Relaxed structures: Ba2IrPtGe

One point defect at a time was put into Ba2IrPtGe: Ir vacancy; Pt vacancy. The perfect cell has 30 atoms. Its lattice was held, and the atoms relaxed.

Ba2IrPtGe (P4/nmm), relaxed in r2SCAN+SOC:
{"group": "P4/nmm", "origin": 2, "cell": {"a": 4.337, "c": 15.272}, "sites": [["Ba", "2c", 0.25, 0.25, 0.4046], ["Ba", "2c", 0.25, 0.25, 0.8214], ["Ge", "2c", 0.25, 0.25, 0.082], ["Ir", "2a", 0.25, 0.75, 0], ["Pt", "2c", 0.25, 0.25, 0.6181]]}

A neutral Ir vacancy in Ba2IrPtGe (P4/nmm), 30-atom cell, relaxed in r2SCAN:
{"group": "C222", "cell": {"a": 6.133, "b": 18.398, "c": 15.285}, "sites": [["Ba", "4k", 0.25, 0.25, 0.1792], ["Ba", "4k", 0.25, 0.25, 0.5977], ["Ba", "8l", 0.2482, 0.4188, 0.8264], ["Ba", "8l", 0.2494, 0.0833, 0.4059], ["Ge", "4k", 0.25, 0.25, 0.9153], ["Ge", "8l", 0.2352, 0.082, 0.0698], ["Ir", "2b", 0, 0.5, 0], ["Ir", "4g", 0, 0.1724, 0], ["Ir", "4g", 0, 0.3347, 0], ["Pt", "4k", 0.25, 0.25, 0.384], ["Pt", "8l", 0.2491, 0.4169, 0.621]]}

A neutral Ir vacancy in Ba2IrPtGe (P4/nmm), 30-atom cell, relaxed in PBEsol:
{"group": "C222", "cell": {"a": 6.067, "b": 18.201, "c": 15.0}, "sites": [["Ba", "4k", 0.25, 0.25, 0.1802], ["Ba", "4k", 0.25, 0.25, 0.5978], ["Ba", "8l", 0.2456, 0.4187, 0.8248], ["Ba", "8l", 0.2492, 0.0834, 0.4061], ["Ge", "4k", 0.25, 0.25, 0.9119], ["Ge", "8l", 0.2302, 0.0809, 0.0711], ["Ir", "2b", 0, 0.5, 0], ["Ir", "4g", 0, 0.1732, 0], ["Ir", "4g", 0, 0.3351, 0], ["Pt", "4k", 0.25, 0.25, 0.3846], ["Pt", "8l", 0.2489, 0.417, 0.6201]]}

A neutral Ir vacancy in Ba2IrPtGe (P4/nmm), 30-atom cell, relaxed in r2SCAN+SOC:
{"group": "C222", "cell": {"a": 6.134, "b": 18.401, "c": 15.272}, "sites": [["Ba", "4k", 0.25, 0.25, 0.1794], ["Ba", "4k", 0.25, 0.25, 0.5977], ["Ba", "8l", 0.2483, 0.4189, 0.8263], ["Ba", "8l", 0.2495, 0.0833, 0.406], ["Ge", "4k", 0.25, 0.25, 0.9149], ["Ge", "8l", 0.235, 0.082, 0.0698], ["Ir", "2b", 0, 0.5, 0], ["Ir", "4g", 0, 0.1726, 0], ["Ir", "4g", 0, 0.3347, 0], ["Pt", "4k", 0.25, 0.25, 0.3837], ["Pt", "8l", 0.2492, 0.417, 0.6214]]}

A neutral Pt vacancy in Ba2IrPtGe (P4/nmm), 30-atom cell, relaxed in r2SCAN:
29
Lattice="4.3364 4.3364 0 -8.6727 4.3364 0 0 0 15.285" pbc="T T T"
Ge -0.002 2.17 1.238
Ge -4.336 6.505 1.222
Ge 0.002 6.503 1.238
Ba -6.505 4.336 2.654
Ba -2.175 4.343 2.719
Ba 2.175 4.329 2.719
Pt 2.213 4.291 5.847
Pt -2.213 4.381 5.847
Ba -0.024 2.192 6.18
Ba 0.024 6.481 6.18
Ba -4.336 6.505 6.279
Ba -2.161 4.329 9.091
Ba 2.161 4.344 9.091
Pt -4.351 2.183 9.381
Pt 0.015 2.153 9.381
Pt -4.336 6.505 9.414
Ba -6.505 4.336 9.511
Ba -0.017 2.185 12.547
Ba 0.017 6.487 12.547
Ba -4.336 6.505 12.577
Ge -6.505 4.336 13.992
Ge -2.167 4.336 14.02
Ge 2.167 4.337 14.02
Ir 0.006 0.005 15.263
Ir -2.168 2.168 15.272
Ir 2.163 2.162 15.263
Ir -4.342 4.332 15.263
Ir 0 4.336 15.272
Ir -2.163 6.51 15.263

A neutral Pt vacancy in Ba2IrPtGe (P4/nmm), 30-atom cell, relaxed in PBEsol:
29
Lattice="4.29 4.29 0 -8.5799 4.29 0 0 0 15.0003" pbc="T T T"
Ge -4.29 6.435 1.244
Ge -4.289 2.144 1.26
Ge -0.001 2.146 1.26
Ba -6.435 4.29 2.625
Ba -2.15 4.295 2.683
Ba 2.15 4.285 2.683
Pt 2.19 4.245 5.754
Pt -2.19 4.335 5.754
Ba -0.027 2.172 6.058
Ba 0.027 6.407 6.058
Ba -4.29 6.435 6.151
Ba -2.137 4.282 8.93
Ba 2.137 4.298 8.93
Pt 0.018 2.127 9.187
Pt -4.308 2.163 9.187
Pt -4.29 6.435 9.212
Ba -6.435 4.29 9.347
Ba -0.017 2.162 12.297
Ba -4.29 6.435 12.326
Ba 0.017 6.418 12.297
Ge -6.435 4.29 13.687
Ge -2.145 4.29 13.719
Ge 2.145 4.29 13.719
Ir -2.145 2.145 14.989
Ir -8.572 4.295 14.98
Ir -4.297 4.285 14.98
Ir 0 4.29 14.989
Ir -6.44 6.427 14.98
Ir -2.14 6.442 14.98

A neutral Pt vacancy in Ba2IrPtGe (P4/nmm), 30-atom cell, relaxed in r2SCAN+SOC:
29
Lattice="4.3371 4.3371 0 -8.6743 4.3371 0 0 0 15.2721" pbc="T T T"
Ge -0.002 2.17 1.238
Ge -4.337 6.506 1.222
Ge 0.002 6.504 1.238
Ba -6.506 4.337 2.651
Ba -2.175 4.343 2.717
Ba 2.175 4.331 2.717
Pt 2.218 4.288 5.837
Pt -2.218 4.386 5.837
Ba -0.028 2.197 6.173
Ba 0.028 6.477 6.173
Ba -4.337 6.506 6.281
Ba -2.161 4.33 9.083
Ba 2.161 4.344 9.083
Pt -4.353 2.184 9.375
Pt 0.016 2.153 9.375
Pt -4.337 6.506 9.412
Ba -6.506 4.337 9.508
Ba -0.017 2.186 12.534
Ba 0.017 6.488 12.534
Ba -4.337 6.506 12.566
Ge -6.506 4.337 13.976
Ge -2.168 4.336 14.006
Ge 2.168 4.338 14.006
Ir 0.006 0.005 15.249
Ir 2.164 2.163 15.249
Ir -4.343 4.332 15.249
Ir -2.164 6.512 15.249
Ir -2.169 2.169 15.259
Ir 0 4.337 15.259
